Relaxed structures: Sc3CoCu2

The amount of W in Sc3CoCu2 was varied, by putting it in place of one Sc atom (8-fold site) in cells of 24 and 12 atoms. In each cell the atoms and the lattice relaxed.

Sc3CoCu2 (Cmmm), spin-polarized, relaxed in HSE06:
{"group": "Cmmm", "cell": {"a": 4.595, "b": 13.866, "c": 3.234}, "sites": [["Co", "2c", 0, 0.5, 0.5], ["Cu", "4j", 0, 0.1617, 0.5], ["Sc", "2a", 0, 0, 0], ["Sc", "4i", 0, 0.3379, 0]]}

W substituting for Sc (8-fold site) in Sc3CoCu2 (Cmmm), 8.33% W, spin-polarized, relaxed in PBEsol:
{"group": "C2/m", "cell": {"a": 7.722, "b": 13.354, "c": 7.76, "beta": 109.32}, "sites": [["Co", "4i", 0.107, 0, 0.3351], ["Co", "4i", 0.159, 0.5, 0.8961], ["Cu", "8j", 0.1175, 0.1583, 0.8782], ["Cu", "8j", 0.124, 0.3293, 0.3808], ["Sc", "2d", 0, 0.5, 0.5], ["Sc", "4g", 0, 0.3399, 0], ["Sc", "4h", 0, 0.1553, 0.5], ["Sc", "4i", 0.2448, 0.5, 0.2497], ["Sc", "8j", 0.2488, 0.3375, 0.753], ["W", "2a", 0, 0, 0]]}

W substituting for Sc (8-fold site) in Sc3CoCu2 (Cmmm), 8.33% W, spin-polarized, relaxed in HSE06 (doubtful):
{"group": "C2/m", "cell": {"a": 7.878, "b": 13.785, "c": 7.884, "beta": 109.44}, "sites": [["Co", "4i", 0.1182, 0, 0.3539], ["Co", "4i", 0.1451, 0.5, 0.8839], ["Cu", "8j", 0.1179, 0.1523, 0.8798], ["Cu", "8j", 0.1246, 0.338, 0.3785], ["Sc", "2d", 0, 0.5, 0.5], ["Sc", "4g", 0, 0.3375, 0], ["Sc", "4h", 0, 0.1616, 0.5], ["Sc", "4i", 0.2482, 0.5, 0.2509], ["Sc", "8j", 0.2495, 0.1636, 0.2473], ["W", "2a", 0, 0, 0]]}

W substituting for Sc (8-fold site) in Sc3CoCu2 (Cmmm), 16.7% W, spin-polarized, relaxed in PBEsol:
12
Lattice="4.4903 -0.0041 3.1496 -4.4903 0.0041 3.1496 2.2513 -6.6047 0" pbc="T T T"
Cu 2.224 -4.465 1.426
Cu -0.002 -2.129 1.426
Sc 2.237 -6.599 3.103
Sc 0.006 -4.466 3.172
Sc 4.461 -4.501 3.167
Sc -2.238 -2.093 3.167
Sc 2.217 -2.128 3.172
Cu 2.231 -4.46 4.835
Cu -0.009 -2.134 4.835
Co 0.285 -6.591 4.852
Co 1.937 -0.003 4.852
W 2.237 -6.599 6.233
